Relaxed structures: C7H3F2N

Hydrostatic pressure was applied to C7H3F2N. The atoms and the lattice relaxed at each pressure.

C7H3F2N (P21/m), relaxed in r2SCAN+D3(BJ):
{"group": "P2_1/m", "cell": {"a": 3.68, "b": 7.484, "c": 10.669, "beta": 93.02}, "sites": [["C", "2e", 0.1878, 0.75, 0.5343], ["C", "2e", 0.2897, 0.25, 0.1054], ["C", "2e", 0.3653, 0.75, 0.656], ["C", "4f", 0.3782, 0.0925, 0.1677], ["C", "4f", 0.4504, 0.5866, 0.7141], ["F", "4f", 0.2919, 0.5622, 0.1101], ["H", "2e", 0.1573, 0.25, 0.0127], ["H", "4f", 0.3825, 0.0396, 0.6696], ["N", "2e", 0.0433, 0.75, 0.4354]]}

C7H3F2N (P21/m), relaxed in rVV10:
{"group": "P2_1/m", "cell": {"a": 3.675, "b": 7.469, "c": 10.674, "beta": 93.25}, "sites": [["C", "2e", 0.1839, 0.75, 0.5321], ["C", "2e", 0.2874, 0.25, 0.105], ["C", "2e", 0.364, 0.75, 0.6543], ["C", "4f", 0.3767, 0.0914, 0.1679], ["C", "4f", 0.4502, 0.5854, 0.7131], ["F", "4f", 0.2896, 0.5662, 0.1093], ["H", "2e", 0.1548, 0.25, 0.0114], ["H", "4f", 0.3808, 0.0421, 0.6686], ["N", "2e", 0.0366, 0.75, 0.4324]]}

C7H3F2N (P21/m), relaxed in HSE06+D3(BJ):
{"group": "P2_1/m", "cell": {"a": 3.752, "b": 7.503, "c": 10.85, "beta": 94.54}, "sites": [["C", "2e", 0.1797, 0.75, 0.5348], ["C", "2e", 0.2895, 0.25, 0.1098], ["C", "2e", 0.3615, 0.75, 0.6552], ["C", "4f", 0.379, 0.0929, 0.1709], ["C", "4f", 0.4473, 0.5876, 0.7124], ["F", "4f", 0.2938, 0.5603, 0.1141], ["H", "2e", 0.155, 0.25, 0.0181], ["H", "4f", 0.378, 0.0382, 0.6683], ["N", "2e", 0.0317, 0.75, 0.4378]]}

C7H3F2N (P21/m), at 1 GPa, relaxed in r2SCAN+D3(BJ):
{"group": "P2_1/m", "cell": {"a": 3.566, "b": 7.37, "c": 10.408, "beta": 91.57}, "sites": [["C", "2e", 0.1896, 0.75, 0.5295], ["C", "2e", 0.2849, 0.25, 0.1042], ["C", "2e", 0.3676, 0.75, 0.6533], ["C", "4f", 0.3734, 0.0903, 0.1677], ["C", "4f", 0.4536, 0.5842, 0.7123], ["F", "4f", 0.2846, 0.5667, 0.1095], ["H", "2e", 0.1519, 0.25, 0.01], ["H", "4f", 0.3845, 0.044, 0.6673], ["N", "2e", 0.0465, 0.75, 0.4285]]}

C7H3F2N (P21/m), at 1 GPa, relaxed in rVV10:
{"group": "P2_1/m", "cell": {"a": 3.568, "b": 7.379, "c": 10.432, "beta": 91.87}, "sites": [["C", "2e", 0.1871, 0.75, 0.5274], ["C", "2e", 0.2837, 0.25, 0.1038], ["C", "2e", 0.367, 0.75, 0.6516], ["C", "4f", 0.3725, 0.0897, 0.1679], ["C", "4f", 0.4536, 0.5835, 0.7113], ["F", "4f", 0.2835, 0.5698, 0.1088], ["H", "2e", 0.1513, 0.25, 0.0087], ["H", "4f", 0.3831, 0.0456, 0.6663], ["N", "2e", 0.0413, 0.75, 0.4258]]}

C7H3F2N (P21/m), at 1 GPa, relaxed in HSE06+D3(BJ):
{"group": "P2_1/m", "cell": {"a": 3.606, "b": 7.371, "c": 10.531, "beta": 92.68}, "sites": [["C", "2e", 0.1871, 0.75, 0.5295], ["C", "2e", 0.2844, 0.25, 0.1073], ["C", "2e", 0.3677, 0.75, 0.6525], ["C", "4f", 0.373, 0.0904, 0.1699], ["C", "4f", 0.4535, 0.5849, 0.7109], ["F", "4f", 0.2862, 0.5655, 0.1123], ["H", "2e", 0.151, 0.25, 0.0135], ["H", "4f", 0.3839, 0.0432, 0.6661], ["N", "2e", 0.0416, 0.75, 0.4299]]}

C7H3F2N (P21/m), at 2 GPa, relaxed in r2SCAN+D3(BJ):
{"group": "P2_1/m", "cell": {"a": 3.498, "b": 7.309, "c": 10.208, "beta": 90.66}, "sites": [["C", "2e", 0.1882, 0.75, 0.5256], ["C", "2e", 0.2822, 0.25, 0.1035], ["C", "2e", 0.3671, 0.75, 0.6509], ["C", "4f", 0.371, 0.0892, 0.1679], ["C", "4f", 0.454, 0.583, 0.7106], ["F", "4f", 0.2799, 0.5691, 0.1093], ["H", "2e", 0.1483, 0.25, 0.008], ["H", "4f", 0.3833, 0.0463, 0.6654], ["N", "2e", 0.046, 0.75, 0.4228]]}

C7H3F2N (P21/m), at 2 GPa, relaxed in rVV10:
{"group": "P2_1/m", "cell": {"a": 3.512, "b": 7.332, "c": 10.205, "beta": 90.84}, "sites": [["C", "2e", 0.1856, 0.75, 0.5231], ["C", "2e", 0.2808, 0.25, 0.1032], ["C", "2e", 0.3666, 0.75, 0.649], ["C", "4f", 0.3699, 0.0889, 0.1683], ["C", "4f", 0.4542, 0.5826, 0.7094], ["F", "4f", 0.2784, 0.5716, 0.1088], ["H", "2e", 0.1474, 0.25, 0.0068], ["H", "4f", 0.3821, 0.0473, 0.6642], ["N", "2e", 0.041, 0.75, 0.4196]]}

C7H3F2N (P21/m), at 2 GPa, relaxed in HSE06+D3(BJ):
{"group": "P2_1/m", "cell": {"a": 3.522, "b": 7.298, "c": 10.331, "beta": 91.58}, "sites": [["C", "2e", 0.1862, 0.75, 0.5263], ["C", "2e", 0.2825, 0.25, 0.1061], ["C", "2e", 0.3673, 0.75, 0.6508], ["C", "4f", 0.3712, 0.089, 0.1696], ["C", "4f", 0.4538, 0.5833, 0.7098], ["F", "4f", 0.2826, 0.5684, 0.1114], ["H", "2e", 0.1484, 0.25, 0.0111], ["H", "4f", 0.3828, 0.046, 0.6648], ["N", "2e", 0.0414, 0.75, 0.4251]]}

C7H3F2N (P21/m), at 3 GPa, relaxed in r2SCAN+D3(BJ):
{"group": "P2_1/m", "cell": {"a": 3.45, "b": 7.275, "c": 10.03, "beta": 90.01}, "sites": [["C", "2e", 0.1863, 0.75, 0.4783], ["C", "2e", 0.2801, 0.25, 0.8971], ["C", "2e", 0.3665, 0.75, 0.3515], ["C", "4f", 0.369, 0.0886, 0.8318], ["C", "4f", 0.4544, 0.5823, 0.2912], ["F", "4f", 0.2759, 0.5704, 0.8908], ["H", "2e", 0.1457, 0.25, 0.9939], ["H", "4f", 0.382, 0.0475, 0.3365], ["N", "2e", 0.0448, 0.75, 0.5827]]}

C7H3F2N (P21/m), at 3 GPa, relaxed in rVV10:
{"group": "P2_1/m", "cell": {"a": 3.468, "b": 7.303, "c": 10.026, "beta": 90.14}, "sites": [["C", "2e", 0.184, 0.75, 0.5193], ["C", "2e", 0.2786, 0.25, 0.1026], ["C", "2e", 0.3662, 0.75, 0.6466], ["C", "4f", 0.3679, 0.0885, 0.1687], ["C", "4f", 0.4546, 0.5821, 0.7077], ["F", "4f", 0.2744, 0.5727, 0.1088], ["H", "2e", 0.1448, 0.25, 0.0049], ["H", "4f", 0.3808, 0.0483, 0.6623], ["N", "2e", 0.0402, 0.75, 0.4141]]}

C7H3F2N (P21/m), at 3 GPa, relaxed in HSE06+D3(BJ):
{"group": "P2_1/m", "cell": {"a": 3.464, "b": 7.259, "c": 10.145, "beta": 90.76}, "sites": [["C", "2e", 0.1851, 0.75, 0.5227], ["C", "2e", 0.2802, 0.25, 0.1052], ["C", "2e", 0.3676, 0.75, 0.6486], ["C", "4f", 0.3688, 0.0883, 0.1696], ["C", "4f", 0.4549, 0.5826, 0.7084], ["F", "4f", 0.2784, 0.5699, 0.1111], ["H", "2e", 0.1459, 0.25, 0.0089], ["H", "4f", 0.3826, 0.0474, 0.6631], ["N", "2e", 0.041, 0.75, 0.4199]]}

C7H3F2N (P21/m), at 4 GPa, relaxed in r2SCAN+D3(BJ):
{"group": "P2_1/m", "cell": {"a": 3.415, "b": 7.259, "c": 9.85, "beta": 90.59}, "sites": [["C", "2e", 0.1838, 0.75, 0.4825], ["C", "2e", 0.278, 0.25, 0.8976], ["C", "2e", 0.3654, 0.75, 0.3541], ["C", "4f", 0.3673, 0.0884, 0.8313], ["C", "4f", 0.4543, 0.5821, 0.2931], ["F", "4f", 0.2727, 0.571, 0.8907], ["H", "2e", 0.1431, 0.25, 0.9957], ["H", "4f", 0.38, 0.048, 0.3387], ["N", "2e", 0.0428, 0.75, 0.5886]]}

C7H3F2N (P21/m), at 4 GPa, relaxed in rVV10:
{"group": "P2_1/m", "cell": {"a": 3.429, "b": 7.282, "c": 9.881, "beta": 90.42}, "sites": [["C", "2e", 0.1823, 0.75, 0.484], ["C", "2e", 0.2772, 0.25, 0.8979], ["C", "2e", 0.3653, 0.75, 0.3555], ["C", "4f", 0.3665, 0.0881, 0.831], ["C", "4f", 0.4546, 0.5817, 0.2938], ["F", "4f", 0.2714, 0.5734, 0.8912], ["H", "2e", 0.1432, 0.25, 0.9967], ["H", "4f", 0.3792, 0.049, 0.3392], ["N", "2e", 0.0393, 0.75, 0.5905]]}

C7H3F2N (P21/m), at 4 GPa, relaxed in HSE06+D3(BJ):
{"group": "P2_1/m", "cell": {"a": 3.427, "b": 7.237, "c": 9.956, "beta": 90.1}, "sites": [["C", "2e", 0.1831, 0.75, 0.5188], ["C", "2e", 0.2775, 0.25, 0.1044], ["C", "2e", 0.367, 0.75, 0.6463], ["C", "4f", 0.3666, 0.0879, 0.1698], ["C", "4f", 0.4551, 0.5822, 0.7067], ["F", "4f", 0.2747, 0.5707, 0.1108], ["H", "2e", 0.1424, 0.25, 0.0069], ["H", "4f", 0.381, 0.0482, 0.6612], ["N", "2e", 0.0394, 0.75, 0.4144]]}
